Relaxed structures: SrS

In SrS, one S atom in 16 was replaced by N, F or Cl. All runs used one cell of 32 atoms, in which the atoms and the lattice relaxed.

N substituting for S in SrS (Fm-3m), 1 in 16, spin-polarized, relaxed in PBE (Quantum ESPRESSO):
{"group": "Im-3m", "cell": {"a": 12.039}, "sites": [["N", "2a", 0, 0, 0], ["S", "6b", 0, 0, 0.5], ["S", "24h", 0, 0.2489, 0.2489], ["Sr", "8c", 0.25, 0.25, 0.25], ["Sr", "12d", 0, 0.25, 0.5], ["Sr", "12e", 0, 0, 0.2394]]}

F substituting for S in SrS (Fm-3m), 1 in 16, relaxed in PBE (Quantum ESPRESSO):
{"group": "Im-3m", "cell": {"a": 12.059}, "sites": [["F", "2a", 0, 0, 0], ["S", "6b", 0, 0, 0.5], ["S", "24h", 0, 0.248, 0.248], ["Sr", "8c", 0.25, 0.25, 0.25], ["Sr", "12d", 0, 0.25, 0.5], ["Sr", "12e", 0, 0, 0.2512]]}

Cl substituting for S in SrS (Fm-3m), 1 in 16, spin-polarized, relaxed in PBE (Quantum ESPRESSO):
{"group": "Im-3m", "cell": {"a": 12.096}, "sites": [["Cl", "2a", 0, 0, 0], ["S", "6b", 0, 0, 0.5], ["S", "24h", 0, 0.2486, 0.2486], ["Sr", "8c", 0.25, 0.25, 0.25], ["Sr", "12d", 0, 0.25, 0.5], ["Sr", "12e", 0, 0, 0.2582]]}
